Relaxed structures: Ir4CuNi3

In Ir4CuNi3, every Ni atom was replaced by Pd or Pt. Each began in the structure of Ir4CuNi3, and the atoms and the lattice relaxed within its symmetry.

Ir4CuNi3 (Fmm2), relaxed in BEEF-vdW (VASP):
{"group": "Fmm2", "cell": {"a": 5.384, "b": 8.682, "c": 9.019}, "sites": [["Cu", "4a", 0, 0, 0.0383], ["Ir", "8c", 0, 0.2477, 0.7085], ["Ir", "8d", 0.2489, 0, 0.2923], ["Ni", "4a", 0, 0, 0.5396], ["Ni", "8b", 0.25, 0.25, 0.4602]]}

Ir4CuPd3 (Fmm2), relaxed in PBEsol (VASP):
{"group": "Fmm2", "cell": {"a": 5.402, "b": 8.756, "c": 9.441}, "sites": [["Cu", "4a", 0, 0, 0.0393], ["Ir", "8c", 0, 0.2488, 0.2114], ["Ir", "8d", 0.2498, 0, 0.2879], ["Pd", "4a", 0, 0, 0.5417], ["Pd", "8b", 0.25, 0.25, 0.4602]]}

Ir4CuPd3 (Fmm2), relaxed in BEEF-vdW (VASP):
{"group": "Fmm2", "cell": {"a": 5.491, "b": 8.891, "c": 9.664}, "sites": [["Cu", "4a", 0, 0, 0.0392], ["Ir", "8c", 0, 0.2484, 0.2123], ["Ir", "8d", 0.2498, 0, 0.2869], ["Pd", "4a", 0, 0, 0.5417], ["Pd", "8b", 0.25, 0.25, 0.4604]]}

Ir4CuPt3 (Fmm2), relaxed in PBEsol (VASP):
{"group": "Fmm2", "cell": {"a": 5.431, "b": 8.856, "c": 9.445}, "sites": [["Cu", "4a", 0, 0, 0.0404], ["Ir", "8c", 0, 0.2494, 0.2104], ["Ir", "8d", 0.2488, 0, 0.2888], ["Pt", "4a", 0, 0, 0.5437], ["Pt", "8b", 0.25, 0.25, 0.4588]]}

Ir4CuPt3 (Fmm2), relaxed in BEEF-vdW (VASP):
{"group": "Fmm2", "cell": {"a": 5.517, "b": 8.993, "c": 9.612}, "sites": [["Cu", "4a", 0, 0, 0.0401], ["Ir", "8c", 0, 0.2492, 0.211], ["Ir", "8d", 0.2485, 0, 0.2881], ["Pt", "4a", 0, 0, 0.5439], ["Pt", "8b", 0.25, 0.25, 0.4589]]}

Ir4CuPd3 (Fmm2), held on the lattice of Ir4CuNi3, relaxed in r2SCAN (VASP):
{"group": "Fmm2", "cell": {"a": 5.335, "b": 8.605, "c": 8.875}, "sites": [["Cu", "4a", 0, 0, 0.037], ["Ir", "8c", 0, 0.2481, 0.2122], ["Ir", "8d", 0.2494, 0, 0.7872], ["Pd", "4a", 0, 0, 0.5383], ["Pd", "8b", 0.25, 0.25, 0.4629]]}

Ir4CuPd3 (Fmm2), held on the lattice of Ir4CuNi3, relaxed in PBEsol (VASP):
{"group": "Fmm2", "cell": {"a": 5.307, "b": 8.55, "c": 8.856}, "sites": [["Cu", "4a", 0, 0, 0.0375], ["Ir", "8c", 0, 0.2483, 0.2116], ["Ir", "8d", 0.2495, 0, 0.7878], ["Pd", "4a", 0, 0, 0.539], ["Pd", "8b", 0.25, 0.25, 0.4623]]}

Ir4CuPd3 (Fmm2), held on the lattice of Ir4CuNi3, relaxed in BEEF-vdW (VASP):
{"group": "Fmm2", "cell": {"a": 5.384, "b": 8.682, "c": 9.019}, "sites": [["Cu", "4a", 0, 0, 0.0371], ["Ir", "8c", 0, 0.2481, 0.2124], ["Ir", "8d", 0.2495, 0, 0.787], ["Pd", "4a", 0, 0, 0.5385], ["Pd", "8b", 0.25, 0.25, 0.4628]]}
